Relaxed structures: NaScIn2Cl6

In NaScIn2Cl6, one Cl atom in 18 (next to 1 Na and 1 Sc) was replaced by Br or Te. All runs used one cell of 30 atoms, in which the atoms and the lattice relaxed.

Br substituting for Cl (next to 1 Na and 1 Sc) in NaScIn2Cl6 (R3), 1 in 18, relaxed in r2SCAN:
30
Lattice="-7.3688 0.0601 -0.0392 3.6324 6.3315 -0.0113 -0.0959 0.0876 -17.6726" pbc="T T T"
Cl -2.048 4.913 -16.381
Cl 0.366 2.438 -16.337
Cl 1.312 5.76 -16.282
In -3.772 2.223 -15.962
Sc -0.166 4.359 -14.821
Cl -1.743 2.943 -13.537
Cl -0.659 6.387 -13.491
Cl 1.756 3.731 -13.389
In -0.146 0.088 -12.879
Na -3.884 2.287 -11.907
Cl -3.296 4.545 -10.507
Br -2.088 0.688 -10.336
Cl -5.958 1.497 -10.339
In -0.119 4.211 -9.975
Sc -3.712 6.382 -8.865
Cl -1.728 5.663 -7.579
Cl 2.115 4.871 -7.546
Cl -0.417 1.941 -7.37
In -3.654 2.143 -7.027
Na 0.003 4.238 -5.874
Cl -3.199 0.244 -4.543
Cl -5.611 2.737 -4.512
Cl -2.248 3.569 -4.496
In -7.348 0.082 -4.106
Sc -3.691 2.168 -3.01
Cl -5.239 0.755 -1.685
Cl -1.723 1.504 -1.644
Cl -4.145 4.174 -1.637
In -0.031 4.25 -1.153
Na 0.004 0.022 0

Br substituting for Cl (next to 1 Na and 1 Sc) in NaScIn2Cl6 (R3), 1 in 18, relaxed in PBEsol:
30
Lattice="-7.302 0.0532 -0.0376 3.6051 6.2852 -0.0091 -0.0921 0.0792 -17.5209" pbc="T T T"
Na -0.09 0.097 -17.51
Cl 0.437 2.431 -16.222
Cl -2.054 4.78 -16.249
Cl 1.23 5.753 -16.201
In -3.77 2.212 -15.72
Sc -0.153 4.318 -14.712
Cl -1.654 2.862 -13.416
Cl -0.684 6.33 -13.406
Cl 1.815 3.751 -13.344
In -0.13 0.109 -12.716
Na -3.837 2.271 -11.801
Cl -3.189 4.512 -10.407
Br -2.099 0.599 -10.253
Cl -5.958 1.506 -10.284
In -0.124 4.152 -9.753
Sc -3.678 6.326 -8.79
Cl 2.125 4.793 -7.489
Cl -1.692 5.687 -7.502
Cl -0.467 1.944 -7.347
In -3.623 2.114 -6.94
Na 0.009 4.202 -5.796
Cl -3.086 0.251 -4.512
Cl -5.567 2.616 -4.507
Cl -2.283 3.58 -4.488
In -3.686 6.348 -3.984
Sc -3.652 2.143 -2.995
Cl -5.153 0.702 -1.681
Cl -1.672 1.546 -1.656
Cl -4.166 4.142 -1.661
In -0.028 4.227 -1.12

Te substituting for Cl (next to 1 Na and 1 Sc) in NaScIn2Cl6 (R3), 1 in 18, spin-polarized, relaxed in r2SCAN (doubtful: the result may have an error that comes from the set-up or the analysis):
30
Lattice="-7.3274 0.1645 -0.1474 3.5202 6.0789 0.0014 -0.3474 0.1986 -18.1563" pbc="T T T"
Na -7.634 0.376 -18.221
Cl -1.97 4.95 -17.181
In -3.995 2.16 -16.872
Cl 0.215 2.283 -16.352
Cl 1.385 5.556 -16.179
Sc -0.581 4.369 -15.235
Cl -2.494 3.082 -14.3
Cl -4.792 0.37 -14.088
In -0.682 0.496 -13.569
Cl 0.762 3.717 -13.172
Na -4.34 2.516 -12.372
Cl -3.127 4.747 -11.068
Te -2.356 0.817 -10.555
In -0.345 4.372 -10.5
Cl -6.067 2.01 -10.282
Sc -3.813 6.243 -9.152
Cl -1.757 5.297 -7.988
Cl 2.064 4.456 -7.888
In -3.568 1.959 -7.701
Cl -0.458 1.578 -7.162
Na -0.006 4.058 -6.131
Cl -3.203 0.267 -4.676
Cl -5.545 2.94 -4.571
In -7.364 0.236 -4.37
Cl -2.037 3.572 -4.316
Sc -3.691 2.157 -3.126
Cl -5.326 0.711 -1.925
In -0.146 4.16 -1.836
Cl -1.827 1.304 -1.631
Cl -4.165 3.98 -1.539

Te substituting for Cl (next to 1 Na and 1 Sc) in NaScIn2Cl6 (R3), 1 in 18, spin-polarized, relaxed in PBEsol (doubtful: the result may have an error that comes from the set-up or the analysis):
30
Lattice="-7.2557 0.1924 -0.1398 3.4594 5.9529 0.0175 -0.3294 0.1397 -18.0471" pbc="T T T"
Na -7.499 0.346 -18.048
Cl -1.862 4.736 -17.149
In -3.896 2.011 -16.784
Cl 0.321 2.171 -16.156
Cl 1.394 5.464 -15.991
Sc -0.568 4.239 -15.141
Cl -2.476 2.949 -14.253
Cl -4.806 0.349 -14.081
In -0.67 0.503 -13.415
Cl 0.708 3.651 -13.04
Na -4.317 2.441 -12.316
Cl -3.124 4.675 -11.02
Te -2.345 0.817 -10.457
In -0.382 4.219 -10.407
Cl -6.012 1.988 -10.2
Sc -3.807 6.105 -9.079
Cl -1.77 5.143 -7.952
Cl 2.022 4.267 -7.878
In -3.507 1.911 -7.638
Cl -0.48 1.466 -7.078
Na -0.025 3.963 -6.106
Cl -3.163 0.276 -4.627
Cl -5.535 2.887 -4.516
Cl -2.079 3.579 -4.298
In -0.068 0.073 -4.087
Sc -3.669 2.146 -3.09
Cl -5.268 0.692 -1.904
In -0.1 4.097 -1.941
Cl -1.795 1.332 -1.625
Cl -4.195 3.944 -1.518
